Relaxed structures: Fe6CoPt

Biaxial strain was applied to Fe6CoPt in the (100) plane. Positive strain is tensile. The atoms and the rest of the lattice relaxed, so that the only stress is the imposed one.

Fe6CoPt (P4/mmm), -0.8% biaxial strain in the (100) plane, spin-polarized, relaxed in PBEsol (VASP):
{"group": "Pmmm", "cell": {"a": 4.013, "b": 4.071, "c": 5.712}, "sites": [["Co", "1a", 0, 0, 0], ["Fe", "1f", 0.5, 0.5, 0], ["Fe", "1h", 0.5, 0.5, 0.5], ["Fe", "2r", 0, 0.5, 0.2372], ["Fe", "2s", 0.5, 0, 0.2358], ["Pt", "1c", 0, 0, 0.5]]}

Fe6CoPt (P4/mmm), +0.8% biaxial strain in the (100) plane, spin-polarized, relaxed in PBEsol (VASP):
{"group": "Pmmm", "cell": {"a": 4.019, "b": 4.077, "c": 5.804}, "sites": [["Co", "1a", 0, 0, 0], ["Fe", "1f", 0.5, 0.5, 0], ["Fe", "1h", 0.5, 0.5, 0.5], ["Fe", "2r", 0, 0.5, 0.2371], ["Fe", "2s", 0.5, 0, 0.2358], ["Pt", "1c", 0, 0, 0.5]]}

Fe6CoPt (P4/mmm), +1.6% biaxial strain in the (100) plane, spin-polarized, relaxed in PBEsol (VASP):
{"group": "Pmmm", "cell": {"a": 3.993, "b": 4.11, "c": 5.85}, "sites": [["Co", "1a", 0, 0, 0], ["Fe", "1f", 0.5, 0.5, 0], ["Fe", "1h", 0.5, 0.5, 0.5], ["Fe", "2r", 0, 0.5, 0.2378], ["Fe", "2s", 0.5, 0, 0.2351], ["Pt", "1c", 0, 0, 0.5]]}

Fe6CoPt (P4/mmm), +1.6% biaxial strain in the (100) plane, other dimensions held, spin-polarized, relaxed in PBEsol (VASP):
{"group": "Pmmm", "cell": {"a": 4.045, "b": 4.11, "c": 5.85}, "sites": [["Co", "1a", 0, 0, 0], ["Fe", "1f", 0.5, 0.5, 0], ["Fe", "1h", 0.5, 0.5, 0.5], ["Fe", "2r", 0, 0.5, 0.2374], ["Fe", "2s", 0.5, 0, 0.2359], ["Pt", "1c", 0, 0, 0.5]]}
